Magnetic moments of CsAlCrO4 (Imm2)

The starting structure is that of CsAlTiO4 (Imm2), with Ti replaced by Cr.

Method
VASP relaxed the atoms and the lattice in PBE+U, with PBE PAW potentials (O, Al, Cr_pv, Cs_sv), a 520 eV cutoff, Gaussian smearing of 0.05 eV, U = 3.7 eV on Cr d and 3×3×3 k-points along the computed cell's own vectors. r2SCAN was run once at that geometry, with no U, from the same starting spins. Its potential for Cr has the 3p shell in the core. The spins are collinear and spin–orbit coupling is left out, so no moment has an orbital part. An atom's moment is the part within a sphere round it, so the atoms' moments needn't add up to the cell's. In a test, such moments on V to Ni lay typically 0.2 to 0.4 μB from measured ordered moments. In a test, a search of spin orders like the one below ended with antiparallel spins for three in four known antiferromagnets, and with parallel ones for seven in eight ferromagnets.

Computing times, on virtual CPUs of a shared Intel Xeon server
Method | k-points | Work | Runs | Total CPU time
PBE+U (VASP) | 3×3×3 | 1 cell of 28 atoms, relaxed | 10 | 4 h
r2SCAN (VASP) | 3×3×3 | 1 cell of 28 atoms, fixed geometry | 1 | 68 min
A total includes any relaxation, mostly from another method's geometry, and further runs for band edges, spin states, other properties or references, whose cells and meshes can differ.

The PBE+U formation energy is against the pure elements, each relaxed by the same method but with no U on Cr. It includes the fitted corrections of Wang et al. (2021) that the Materials Project uses: −0.687 eV for each O and −1.999 eV for each Cr. In a test on known compounds, such values lay typically 0.05 eV per atom from measured enthalpies, and over 0.18 in one case of ten. It doesn't show whether the crystal is stable against other compounds.

Structure
The crystal is orthorhombic (Imm2). Its 28-atom cell in POSCAR format:
CsAlCrO4
1.0
2.8685 -4.5341 -4.9838
-2.8685 -4.5341 4.9838
-8.6054 4.5341 -4.9837
O Al Cr Cs
16 4 4 4
Direct
0.9877 0.2334 0.7548
0.9877 0.4784 0.9998
0.5214 0.7671 0.7548
0.5214 0.0121 0.9998
0.2884 0.0247 0.7546
0.7299 0.4662 0.7546
0.1507 0.6747 0.8253
0.2967 0.3517 0.6483
0.9877 0.7334 0.2548
0.9877 0.9784 0.4998
0.5214 0.2671 0.2548
0.5214 0.5121 0.4998
0.2884 0.5247 0.2546
0.7299 0.9662 0.2546
0.1507 0.1747 0.3253
0.2967 0.8517 0.1483
0.3576 0.8558 0.8339
0.9782 0.4763 0.8339
0.3576 0.3558 0.3339
0.9782 0.9763 0.3339
0.5271 0.5269 0.6667
0.1398 0.1397 0.6667
0.5271 0.0269 0.1667
0.1398 0.6397 0.1667
0.5604 0.9698 0.5302
0.9531 0.0234 0.9766
0.5604 0.4698 0.0302
0.9531 0.5234 0.4766

Spin moments in μB, in the same order of atoms:
PBE+U: 0.01 −0.01 −0.01 0.01 0.00 0.00 0.00 0.00 −0.01 0.01 0.01 −0.01 0.00 0.00 0.00 0.00 0.00 0.00 0.00 0.00 1.90 −1.90 −1.90 1.90 0.00 0.00 0.00 0.00
r2SCAN: −0.01 0.01 0.01 −0.01 −0.02 0.02 0.00 0.00 0.01 −0.01 −0.01 0.01 0.02 −0.02 0.00 0.00 0.00 0.00 0.00 0.00 1.76 −1.76 −1.76 1.76 0.00 0.00 0.00 0.00

Results
Net spin moment of the 28-atom cell: PBE+U gives 0.00 μB, r2SCAN gives 0.00 μB
Formation energy: PBE+U gives −2.524 eV/atom
Volume: PBE+U gives 18.52 Å³ per atom

In PBE+U the state given has antiparallel spins that cancel, and a gap at the computed k-points. Its spins started with sizes of 4 μB on Cr. The cell was doubled to hold this order. The crystal was first relaxed from a start with parallel spins, and two other patterns of signs were then tried at that geometry. The lower lay 9 meV per atom of Cr below the first state, so it was relaxed in its turn and is the one given. The first had parallel spins, with a net moment of 8.00 μB for this cell. So small a difference leaves the true order open. The relaxation kept the symmetry of the atoms and their starting spins. Any distortions of under 0.02 Å were then averaged out.